Relaxed structures: Sc2AlSi2

One point defect at a time was put into Sc2AlSi2: Al vacancy; Si vacancy. The perfect cell has 40 atoms. Its lattice was held, and the atoms relaxed.

A neutral Al vacancy in Sc2AlSi2 (Immm), 40-atom cell, relaxed in r2SCAN:
{"group": "Fmmm", "cell": {"a": 11.035, "b": 15.722, "c": 16.131}, "sites": [["Al", "4b", 0, 0, 0.5], ["Al", "8h", 0, 0.2487, 0], ["Al", "16k", 0.25, 0.1252, 0.25], ["Sc", "16j", 0.25, 0.25, 0.1034], ["Sc", "16m", 0, 0.1253, 0.3541], ["Sc", "16m", 0, 0.126, 0.1454], ["Sc", "16n", 0.2447, 0, 0.3956], ["Si", "16l", 0.1065, 0.25, 0.25], ["Si", "16n", 0.106, 0, 0.2477], ["Si", "16o", 0.1401, 0.1185, 0], ["Si", "16o", 0.1458, 0.1259, 0.5]]}

A neutral Al vacancy in Sc2AlSi2 (Immm), 40-atom cell, relaxed in PBEsol:
{"group": "Fmmm", "cell": {"a": 11.001, "b": 15.645, "c": 15.962}, "sites": [["Al", "4a", 0, 0, 0], ["Al", "8h", 0, 0.2485, 0.5], ["Al", "16k", 0.25, 0.1252, 0.25], ["Sc", "16j", 0.25, 0.25, 0.1032], ["Sc", "16m", 0, 0.1253, 0.1459], ["Sc", "16m", 0, 0.1255, 0.3542], ["Sc", "16n", 0.2449, 0, 0.1045], ["Si", "16l", 0.1066, 0.25, 0.25], ["Si", "16n", 0.1061, 0, 0.2518], ["Si", "16o", 0.1384, 0.1171, 0.5], ["Si", "16o", 0.1464, 0.1259, 0]]}

A neutral Si vacancy in Sc2AlSi2 (Immm), 40-atom cell, relaxed in r2SCAN:
{"group": "Fmm2", "cell": {"a": 15.722, "b": 16.131, "c": 11.035}, "sites": [["Al", "8b", 0.25, 0.25, 0.25], ["Al", "8c", 0, 0.2489, 0.7505], ["Al", "8d", 0.1229, 0, 0.5042], ["Al", "8d", 0.1229, 0, 0.9964], ["Sc", "8c", 0, 0.1457, 0.5017], ["Sc", "8c", 0, 0.1458, 0.0011], ["Sc", "16e", 0.1247, 0.1046, 0.2511], ["Sc", "16e", 0.1286, 0.1045, 0.747], ["Sc", "16e", 0.2493, 0.1453, 0.9988], ["Si", "4a", 0, 0, 0.1427], ["Si", "4a", 0, 0, 0.3558], ["Si", "4a", 0, 0, 0.661], ["Si", "8d", 0.2478, 0, 0.1409], ["Si", "8d", 0.2486, 0, 0.3545], ["Si", "16e", 0.1247, 0.2499, 0.3936], ["Si", "16e", 0.125, 0.2494, 0.1059]]}

A neutral Si vacancy in Sc2AlSi2 (Immm), 40-atom cell, relaxed in PBEsol:
{"group": "Fmm2", "cell": {"a": 15.645, "b": 15.962, "c": 11.001}, "sites": [["Al", "8b", 0.25, 0.25, 0.25], ["Al", "8c", 0, 0.2489, 0.2497], ["Al", "8d", 0.122, 0, 0.0053], ["Al", "8d", 0.1228, 0, 0.495], ["Sc", "8c", 0, 0.1457, 0.9994], ["Sc", "8c", 0, 0.1458, 0.4979], ["Sc", "16e", 0.1246, 0.1045, 0.7491], ["Sc", "16e", 0.1288, 0.1043, 0.2528], ["Sc", "16e", 0.2493, 0.1455, 0.0012], ["Si", "4a", 0, 0, 0.3375], ["Si", "4a", 0, 0, 0.6436], ["Si", "4a", 0, 0, 0.857], ["Si", "8d", 0.2472, 0, 0.8593], ["Si", "8d", 0.2483, 0, 0.6453], ["Si", "16e", 0.1246, 0.2499, 0.6065], ["Si", "16e", 0.125, 0.2494, 0.8941]]}
